Computed properties of Zr2VCN2 (Cm)

This crystal was derived from Nb2VCN2 (Cm; itself made from NbN by substitution) by replacing Nb by Zr.

Structure relaxed by PBEsol in a DFT program. Relaxed separately: the machine-learned potential PET-OMat-S.

Computing times, on virtual CPUs of a shared AMD EPYC server
Method | k-points | One run
PBEsol | 14×14×7 | 1.7 min on 1 CPU
r2SCAN | 14×14×7 | 3 min on 1 CPU
HSE06 | 11×11×6 | 88 s on 4 CPUs
PET-OMat-S | n/a | under 1 s on 1 CPU
PBEsol+DMFT (w2dynamics) | 12×12×6 | not given
One run is the wall time to compute the 6-atom cell from scratch, at fixed geometry with those k-points, plus any analysis of its bands, orbitals and charges, which differs between methods. DMFT's k-points and times are for primitive cells, which can have fewer atoms, and one run covers its bands and all the iterations of its loop.

The formation energy's elemental references include diamond-cubic C. The plasma energy is the unscreened one, from the bands' slopes on the Fermi surface, which was sampled on a fine grid of its own, and not on the k-mesh. It is not the plasmon's energy, which is shifted by transitions between bands. Among metals that have been measured, Drude fits to optical data mostly come within 10% of such values for simple and noble metals. They are up to about 40% lower for transition metals and their compounds, and lower still for strongly correlated ones. The mean over directions is a root mean square. The product ρλ of resistivity and mean free path follows from the Fermi surface alone, which was sampled on a fine grid of its own, and not on the k-mesh. It assumes one mean free path λ for all electrons, and gives neither ρ nor λ by itself. The smaller it is, the less resistivity a thin film's or wire's surfaces add. As a guide to real films it is rough: among metals that have been measured, fits to resistivity against thickness match it for some, and are larger for most, at times tenfold. The mean over directions is a harmonic one.

The crystal is monoclinic (Cm). Its primitive cell in POSCAR format:
Zr2VCN2
1.0
3.8455 -1.5247 -0.0853
3.8455 1.5247 -0.0853
-1.3652 0 5.779
C N V Zr
1 2 1 2
Direct
0.5499 0.5499 0.8529
0.8881 0.8881 0.2427
0.2287 0.2287 0.5576
0.9463 0.9463 0.6134
0.6122 0.6122 0.301
0.2748 0.2748 0.9322

At 0 K, PBEsol finds no imaginary vibration in a supercell of 300 atoms.

Method | Formation energy (eV/atom) | Volume per atom (Å³) | Drude plasma energy (mean over directions), in eV | Resistivity times mean free path, ρλ (mean over directions), in 10⁻¹⁶ Ω m²
PBEsol | −0.963 | 11.24 | 2.54 | 15.6
PET-OMat-S | −0.908 | 11.57 | n/a | n/a

It has no band gap in PBEsol, and the states at the Fermi level are mainly Zr d and V d. It has none in HSE06 either. Dynamical mean-field theory (PBEsol+DMFT in w2dynamics; U = 5.8 eV and J = 0.64 eV on V d; a static U of 6 eV on N p) describes the paramagnet at 600 K. Such results depend on U and J, and some true Mott insulators stay metals. The paramagnet is a Fermi liquid. It has a mass enhancement of 1.2 and no large unscreened d moment.